Relaxed structures: NbN

In NbN, every N atom was replaced by C or P. Each began in the structure of NbN, and the atoms and the lattice relaxed within its symmetry.

NbP (Fm-3m), unstable to distortion according to a learned potential, relaxed in r2SCAN (VASP):
{"group": "Fm-3m", "cell": {"a": 5.063}, "sites": [["Nb", "4b", 0, 0, 0.5], ["P", "4a", 0, 0, 0]]}

NbC (Fm-3m), held on the lattice of NbN, relaxed in r2SCAN (VASP):
{"group": "Fm-3m", "cell": {"a": 4.411}, "sites": [["C", "4a", 0, 0, 0], ["Nb", "4b", 0, 0, 0.5]]}
